Relaxed structures: YSc2N

In YSc2N, every Y atom was replaced by La or Lu. Each began in the structure of YSc2N, and the atoms and the lattice relaxed within its symmetry.

YSc2N (R-3m), relaxed in rev-vdW-DF2 (VASP):
{"group": "R-3m", "cell": {"a": 3.256, "c": 25.185}, "sites": [["N", "3b", 0, 0, 0.5], ["Sc", "6c", 0, 0, 0.2149], ["Y", "3a", 0, 0, 0]]}

YSc2N (R-3m), relaxed in MS-PBEl (VASP):
{"group": "R-3m", "cell": {"a": 3.308, "c": 25.549}, "sites": [["N", "3b", 0, 0, 0.5], ["Sc", "6c", 0, 0, 0.2146], ["Y", "3a", 0, 0, 0]]}

YSc2N (R-3m), relaxed in HSE06 (our DFT code):
{"group": "R-3m", "cell": {"a": 3.278, "c": 25.485}, "sites": [["N", "3b", 0, 0, 0.5], ["Sc", "6c", 0, 0, 0.2138], ["Y", "3a", 0, 0, 0]]}

LaSc2N (R-3m), relaxed in rev-vdW-DF2 (VASP):
{"group": "R-3m", "cell": {"a": 3.267, "c": 26.31}, "sites": [["La", "3a", 0, 0, 0], ["N", "3b", 0, 0, 0.5], ["Sc", "6c", 0, 0, 0.2128]]}

LaSc2N (R-3m), relaxed in r2SCAN (our DFT code):
{"group": "R-3m", "cell": {"a": 3.277, "c": 26.76}, "sites": [["La", "3a", 0, 0, 0], ["N", "3b", 0, 0, 0.5], ["Sc", "6c", 0, 0, 0.2118]]}

LaSc2N (R-3m), relaxed in MS-PBEl (VASP):
{"group": "R-3m", "cell": {"a": 3.303, "c": 26.634}, "sites": [["La", "3a", 0, 0, 0], ["N", "3b", 0, 0, 0.5], ["Sc", "6c", 0, 0, 0.2129]]}

LaSc2N (R-3m), relaxed in HSE06 (our DFT code):
{"group": "R-3m", "cell": {"a": 3.284, "c": 26.64}, "sites": [["La", "3a", 0, 0, 0], ["N", "3b", 0, 0, 0.5], ["Sc", "6c", 0, 0, 0.2118]]}

LuSc2N (R-3m), relaxed in rev-vdW-DF2 (VASP):
{"group": "R-3m", "cell": {"a": 3.229, "c": 24.726}, "sites": [["Lu", "3a", 0, 0, 0], ["N", "3b", 0, 0, 0.5], ["Sc", "6c", 0, 0, 0.2161]]}

LuSc2N (R-3m), relaxed in r2SCAN (our DFT code):
{"group": "R-3m", "cell": {"a": 3.259, "c": 24.817}, "sites": [["Lu", "3a", 0, 0, 0], ["N", "3b", 0, 0, 0.5], ["Sc", "6c", 0, 0, 0.2154]]}

LuSc2N (R-3m), relaxed in MS-PBEl (VASP):
{"group": "R-3m", "cell": {"a": 3.281, "c": 24.979}, "sites": [["Lu", "3a", 0, 0, 0], ["N", "3b", 0, 0, 0.5], ["Sc", "6c", 0, 0, 0.2161]]}

LuSc2N (R-3m), relaxed in HSE06 (our DFT code):
{"group": "R-3m", "cell": {"a": 3.279, "c": 24.838}, "sites": [["Lu", "3a", 0, 0, 0], ["N", "3b", 0, 0, 0.5], ["Sc", "6c", 0, 0, 0.2146]]}

LaSc2N (R-3m), held on the lattice of YSc2N, relaxed in PBEsol (our DFT code):
{"group": "R-3m", "cell": {"a": 3.237, "c": 25.158}, "sites": [["La", "3a", 0, 0, 0], ["N", "3b", 0, 0, 0.5], ["Sc", "6c", 0, 0, 0.2142]]}

LaSc2N (R-3m), held on the lattice of YSc2N, relaxed in rev-vdW-DF2 (VASP):
{"group": "R-3m", "cell": {"a": 3.256, "c": 25.188}, "sites": [["La", "3a", 0, 0, 0], ["N", "3b", 0, 0, 0.5], ["Sc", "6c", 0, 0, 0.2146]]}

LaSc2N (R-3m), held on the lattice of YSc2N, relaxed in r2SCAN (our DFT code):
{"group": "R-3m", "cell": {"a": 3.281, "c": 25.432}, "sites": [["La", "3a", 0, 0, 0], ["N", "3b", 0, 0, 0.5], ["Sc", "6c", 0, 0, 0.2138]]}

LaSc2N (R-3m), held on the lattice of YSc2N, relaxed in MS-PBEl (VASP):
{"group": "R-3m", "cell": {"a": 3.308, "c": 25.548}, "sites": [["La", "3a", 0, 0, 0], ["N", "3b", 0, 0, 0.5], ["Sc", "6c", 0, 0, 0.2145]]}

LaSc2N (R-3m), held on the lattice of YSc2N, relaxed in HSE06 (our DFT code):
{"group": "R-3m", "cell": {"a": 3.278, "c": 25.488}, "sites": [["La", "3a", 0, 0, 0], ["N", "3b", 0, 0, 0.5], ["Sc", "6c", 0, 0, 0.2135]]}
